Relaxed structures: Ti2Al5

One point defect at a time was put into Ti2Al5: Ti vacancy; Al-on-Ti antisite; Al interstitial. The perfect cell has 35 atoms. Its lattice was held, and the atoms relaxed.

Ti2Al5 (I4/mmm), relaxed in r2SCAN (VASP):
{"group": "I4/mmm", "cell": {"a": 2.831, "c": 28.205}, "sites": [["Al", "2a", 0, 0, 0], ["Al", "4e", 0, 0, 0.1412], ["Al", "4e", 0, 0, 0.4291], ["Ti", "4e", 0, 0, 0.2877]]}

Ti2Al5 (I4/mmm), relaxed in PBEsol (VASP):
{"group": "I4/mmm", "cell": {"a": 2.826, "c": 28.269}, "sites": [["Al", "2a", 0, 0, 0], ["Al", "4e", 0, 0, 0.1428], ["Al", "4e", 0, 0, 0.4284], ["Ti", "4e", 0, 0, 0.2865]]}

A neutral Ti vacancy in Ti2Al5 (I4/mmm), 35-atom cell, relaxed in r2SCAN (VASP):
{"group": "I4", "cell": {"a": 6.331, "c": 28.205}, "sites": [["Al", "2a", 0, 0, 0.0291], ["Al", "2a", 0, 0, 0.1706], ["Al", "2a", 0, 0, 0.4573], ["Al", "2a", 0, 0, 0.6003], ["Al", "2a", 0, 0, 0.7422], ["Al", "8c", 0.0985, 0.7005, 0.5288], ["Al", "8c", 0.0992, 0.6995, 0.9587], ["Al", "8c", 0.1, 0.6999, 0.0999], ["Al", "8c", 0.1004, 0.6999, 0.6712], ["Al", "8c", 0.1006, 0.7014, 0.2418], ["Ti", "2a", 0, 0, 0.3138], ["Ti", "8c", 0.1018, 0.692, 0.8129], ["Ti", "8c", 0.1143, 0.6962, 0.3868]]}

A neutral Ti vacancy in Ti2Al5 (I4/mmm), 35-atom cell, relaxed in PBEsol (VASP):
{"group": "I4", "cell": {"a": 6.32, "c": 28.269}, "sites": [["Al", "2a", 0, 0, 0.0282], ["Al", "2a", 0, 0, 0.1714], ["Al", "2a", 0, 0, 0.4559], ["Al", "2a", 0, 0, 0.6002], ["Al", "2a", 0, 0, 0.7441], ["Al", "8c", 0.0982, 0.7003, 0.5279], ["Al", "8c", 0.099, 0.7005, 0.9567], ["Al", "8c", 0.1001, 0.6999, 0.0997], ["Al", "8c", 0.1002, 0.7, 0.672], ["Al", "8c", 0.1008, 0.7011, 0.2434], ["Ti", "2a", 0, 0, 0.3145], ["Ti", "8c", 0.1014, 0.6918, 0.814], ["Ti", "8c", 0.1121, 0.697, 0.3859]]}

A neutral Al-on-Ti antisite in Ti2Al5 (I4/mmm), 35-atom cell, relaxed in r2SCAN (VASP):
{"group": "I4", "cell": {"a": 6.331, "c": 28.205}, "sites": [["Al", "2a", 0, 0, 0.0298], ["Al", "2a", 0, 0, 0.1706], ["Al", "2a", 0, 0, 0.4581], ["Al", "2a", 0, 0, 0.6004], ["Al", "2a", 0, 0, 0.7424], ["Al", "2a", 0, 0, 0.8822], ["Al", "8c", 0.0978, 0.6995, 0.9586], ["Al", "8c", 0.0996, 0.7003, 0.5292], ["Al", "8c", 0.0999, 0.6997, 0.0998], ["Al", "8c", 0.1004, 0.7003, 0.6711], ["Al", "8c", 0.1016, 0.7011, 0.2414], ["Ti", "2a", 0, 0, 0.3136], ["Ti", "8c", 0.1003, 0.6953, 0.8126], ["Ti", "8c", 0.115, 0.6989, 0.3879]]}

A neutral Al-on-Ti antisite in Ti2Al5 (I4/mmm), 35-atom cell, relaxed in PBEsol (VASP):
{"group": "I4", "cell": {"a": 6.32, "c": 28.269}, "sites": [["Al", "2a", 0, 0, 0.0289], ["Al", "2a", 0, 0, 0.1713], ["Al", "2a", 0, 0, 0.4566], ["Al", "2a", 0, 0, 0.6005], ["Al", "2a", 0, 0, 0.7441], ["Al", "2a", 0, 0, 0.8816], ["Al", "8c", 0.0981, 0.6992, 0.9571], ["Al", "8c", 0.0992, 0.7003, 0.5286], ["Al", "8c", 0.0998, 0.6998, 0.0998], ["Al", "8c", 0.1002, 0.7003, 0.6719], ["Al", "8c", 0.1018, 0.701, 0.2429], ["Ti", "2a", 0, 0, 0.3143], ["Ti", "8c", 0.1007, 0.6943, 0.8136], ["Ti", "8c", 0.1142, 0.6992, 0.3868]]}

A neutral Al interstitial in Ti2Al5 (I4/mmm), 35-atom cell, relaxed in r2SCAN (VASP):
{"group": "I4", "cell": {"a": 6.331, "c": 28.205}, "sites": [["Al", "2a", 0, 0, 0.0237], ["Al", "2a", 0, 0, 0.1661], ["Al", "2a", 0, 0, 0.4504], ["Al", "2a", 0, 0, 0.6007], ["Al", "2a", 0, 0, 0.7439], ["Al", "2a", 0, 0, 0.8397], ["Al", "8c", 0.0951, 0.701, 0.0981], ["Al", "8c", 0.0982, 0.7062, 0.5316], ["Al", "8c", 0.0997, 0.7017, 0.6686], ["Al", "8c", 0.1071, 0.7041, 0.236], ["Al", "8c", 0.1207, 0.6652, 0.9624], ["Ti", "2a", 0, 0, 0.3145], ["Ti", "2a", 0, 0, 0.9228], ["Ti", "8c", 0.1193, 0.6649, 0.8066], ["Ti", "8c", 0.1347, 0.6859, 0.3848]]}

A neutral Al interstitial in Ti2Al5 (I4/mmm), 35-atom cell, relaxed in PBEsol (VASP):
{"group": "I4", "cell": {"a": 6.32, "c": 28.269}, "sites": [["Al", "2a", 0, 0, 0.0228], ["Al", "2a", 0, 0, 0.1668], ["Al", "2a", 0, 0, 0.4405], ["Al", "2a", 0, 0, 0.6007], ["Al", "2a", 0, 0, 0.7457], ["Al", "2a", 0, 0, 0.8406], ["Al", "8c", 0.0938, 0.7014, 0.0983], ["Al", "8c", 0.0993, 0.7063, 0.5312], ["Al", "8c", 0.0994, 0.7014, 0.6694], ["Al", "8c", 0.1076, 0.7043, 0.2374], ["Al", "8c", 0.1282, 0.6607, 0.9607], ["Ti", "2a", 0, 0, 0.319], ["Ti", "2a", 0, 0, 0.9243], ["Ti", "8c", 0.1231, 0.6627, 0.8077], ["Ti", "8c", 0.1401, 0.6767, 0.3837]]}
